Crystal record: CoAu2Pd (C2/m)

CoAu2Pd was derived from CoAu2Cu (C2/m; itself made from PdAu by substitution) by replacing Cu by Pd.

How was it computed?
We optimised the atoms and lattice with plane-wave PBEsol in Quantum ESPRESSO, keeping the symmetry. We then ran PBE (VASP) on the result. For comparison we relaxed it with the machine-learned potential PET-OMat-S.

Computing times, on virtual CPUs of a shared server
Method | k-points | One run
PBEsol (Quantum ESPRESSO) | 15×15×8 | 4.6 min on 16 CPUs
PBE (VASP) | 15×15×8 | not given
PET-OMat-S | n/a | under 1 s on 1 CPU
One run is the wall time to compute the 4-atom cell from scratch, at fixed geometry with those k-points, plus any analysis of its bands, orbitals and charges, which differs between methods.

The density of states is a broadened average over interpolated bands, and can be 20% or more from the value at the Fermi level itself. The Fermi velocity is from interpolated bands, which at times puts it 10 to 20% too low. The spins were started parallel, and another order may lie lower.

Where are the atoms?
The crystal is monoclinic (C2/m). Its primitive cell in extended XYZ format, in Å:
4
Lattice="-1.3934 -0.8001 4.4631 1.3934 -0.8001 4.4631 0 4.8233 -0.075" pbc="T T T"
Co 0 -0.8 4.463
Pd 0 2.412 -0.037
Au 0 2.44 6.697
Au 0 0.783 2.154

What is known of its stability?
At 0 K, PET-OMat-S finds it unstable, with imaginary vibration in a supercell of 32 atoms (down to 34i cm⁻¹). In PBEsol it is unstable against its elements.

What does the calculation predict?
Formation energy (eV/atom): PBEsol gives 0.142, PET-OMat-S gives 0.120
Spin moment per atom (μB): PBEsol gives 0.53, PBE gives 0.51
Volume per atom (Å³): PBEsol gives 14.96, PET-OMat-S gives 15.75
Bulk modulus (GPa): PET-OMat-S gives 144
Density of states at E_F (states/eV per atom): PBEsol gives 1.15, PBE gives 1.00
Mean Fermi velocity (10⁵ m/s): PBEsol gives 2.6, PBE gives 2.9

It has no band gap in PBEsol, and the states at the Fermi level are mainly Co d.